Relaxed structures: PdAu4In2

One point defect at a time was put into PdAu4In2: Pd-on-In antisite; Au vacancy (site 1 of 2); In-on-Au antisite (site 2 of 2). The perfect cell has 28 atoms. Its lattice was held, and the atoms relaxed.

PdAu4In2 (Cmmm), relaxed in r2SCAN:
{"group": "Cmmm", "cell": {"a": 7.739, "b": 8.674, "c": 4.031}, "sites": [["Au", "4e", 0.25, 0.25, 0], ["Au", "4j", 0, 0.2536, 0.5], ["In", "4h", 0.237, 0.5, 0.5], ["Pd", "2a", 0, 0, 0]]}

PdAu4In2 (Cmmm), relaxed in PBEsol:
{"group": "Cmmm", "cell": {"a": 7.639, "b": 8.645, "c": 3.997}, "sites": [["Au", "4e", 0.25, 0.25, 0], ["Au", "4j", 0, 0.2489, 0.5], ["In", "4h", 0.2333, 0.5, 0.5], ["Pd", "2a", 0, 0, 0]]}

A neutral Pd-on-In antisite in PdAu4In2 (Cmmm), 28-atom cell, relaxed in r2SCAN:
{"group": "Fmm2", "cell": {"a": 8.063, "b": 17.348, "c": 15.478}, "sites": [["Au", "8c", 0, 0.1216, 0.7528], ["Au", "8c", 0, 0.1229, 0.9999], ["Au", "8c", 0, 0.1239, 0.4998], ["Au", "8c", 0, 0.1287, 0.2509], ["Au", "16e", 0.2478, 0.1207, 0.8759], ["Au", "16e", 0.2491, 0.1266, 0.6256], ["In", "4a", 0, 0, 0.1155], ["In", "4a", 0, 0, 0.3816], ["In", "4a", 0, 0, 0.6191], ["In", "8c", 0, 0.2491, 0.6322], ["In", "8c", 0, 0.2494, 0.8689], ["Pd", "4a", 0, 0, 0.8807], ["Pd", "8b", 0.25, 0.25, 0.4983], ["Pd", "8d", 0.2425, 0, 0.2458]]}

A neutral Pd-on-In antisite in PdAu4In2 (Cmmm), 28-atom cell, relaxed in PBEsol:
{"group": "Fmm2", "cell": {"a": 7.994, "b": 17.291, "c": 15.278}, "sites": [["Au", "8c", 0, 0.12, 0.7472], ["Au", "8c", 0, 0.1252, 0.5003], ["Au", "8c", 0, 0.1254, 0.2493], ["Au", "8c", 0, 0.1263, 0.0001], ["Au", "16e", 0.2479, 0.1206, 0.624], ["Au", "16e", 0.2492, 0.1265, 0.8744], ["In", "4a", 0, 0, 0.1165], ["In", "4a", 0, 0, 0.387], ["In", "4a", 0, 0, 0.8828], ["In", "8c", 0, 0.2493, 0.866], ["In", "8c", 0, 0.2497, 0.6332], ["Pd", "4a", 0, 0, 0.6172], ["Pd", "8b", 0.25, 0.25, 0.0017], ["Pd", "8d", 0.2448, 0, 0.2535]]}

A neutral Au vacancy (site 1 of 2) in PdAu4In2 (Cmmm), 28-atom cell, relaxed in r2SCAN:
{"group": "C2/m", "cell": {"a": 15.478, "b": 8.063, "c": 11.624, "beta": 131.74}, "sites": [["Au", "2a", 0, 0, 0], ["Au", "2b", 0, 0.5, 0], ["Au", "2d", 0, 0.5, 0.5], ["Au", "4i", 0.249, 0, 0.5039], ["Au", "4i", 0.2493, 0.5, 0.9977], ["Au", "8j", 0.1203, 0.2454, 0.4998], ["Au", "8j", 0.1263, 0.2502, 0.0028], ["In", "8j", 0.1287, 0.2398, 0.7459], ["In", "8j", 0.1355, 0.2501, 0.2541], ["Pd", "4i", 0.0004, 0.5, 0.2498], ["Pd", "4i", 0.0015, 0, 0.2495]]}

A neutral Au vacancy (site 1 of 2) in PdAu4In2 (Cmmm), 28-atom cell, relaxed in PBEsol:
{"group": "C2/m", "cell": {"a": 15.278, "b": 7.994, "c": 11.537, "beta": 131.46}, "sites": [["Au", "2b", 0, 0.5, 0], ["Au", "2c", 0, 0, 0.5], ["Au", "2d", 0, 0.5, 0.5], ["Au", "4i", 0.2494, 0.5, 0.4976], ["Au", "4i", 0.2498, 0, 0.0022], ["Au", "8j", 0.1182, 0.2437, 0.9954], ["Au", "8j", 0.1241, 0.2505, 0.4982], ["In", "8j", 0.1306, 0.2397, 0.2459], ["In", "8j", 0.1371, 0.2509, 0.7539], ["Pd", "4i", 0.0002, 0.5, 0.7503], ["Pd", "4i", 0.0015, 0, 0.7486]]}

A neutral In-on-Au antisite (site 2 of 2) in PdAu4In2 (Cmmm), 28-atom cell, relaxed in r2SCAN:
{"group": "Fmm2", "cell": {"a": 8.063, "b": 15.478, "c": 17.348}, "sites": [["Au", "4a", 0, 0, 0.3791], ["Au", "4a", 0, 0, 0.6247], ["Au", "4a", 0, 0, 0.8742], ["Au", "8c", 0, 0.2494, 0.8755], ["Au", "8c", 0, 0.2496, 0.628], ["Au", "16e", 0.2494, 0.1253, 0.1239], ["Au", "16e", 0.2499, 0.1245, 0.374], ["In", "4a", 0, 0, 0.1269], ["In", "8c", 0, 0.1181, 0.5003], ["In", "8c", 0, 0.1222, 0.9964], ["In", "8c", 0, 0.1296, 0.7501], ["In", "8c", 0, 0.1391, 0.2534], ["Pd", "8b", 0.25, 0.25, 0.0008], ["Pd", "8d", 0.2339, 0, 0.2474]]}

A neutral In-on-Au antisite (site 2 of 2) in PdAu4In2 (Cmmm), 28-atom cell, relaxed in PBEsol:
{"group": "Fmm2", "cell": {"a": 7.994, "b": 15.278, "c": 17.291}, "sites": [["Au", "4a", 0, 0, 0.1242], ["Au", "4a", 0, 0, 0.6279], ["Au", "4a", 0, 0, 0.8733], ["Au", "8c", 0, 0.2495, 0.6226], ["Au", "8c", 0, 0.2499, 0.3749], ["Au", "16e", 0.2498, 0.1246, 0.1257], ["Au", "16e", 0.25, 0.1254, 0.8756], ["In", "4a", 0, 0, 0.3714], ["In", "8c", 0, 0.116, 0.9999], ["In", "8c", 0, 0.12, 0.5035], ["In", "8c", 0, 0.1317, 0.7498], ["In", "8c", 0, 0.1408, 0.2468], ["Pd", "8b", 0.25, 0.25, 0.4993], ["Pd", "8d", 0.2365, 0, 0.2521]]}
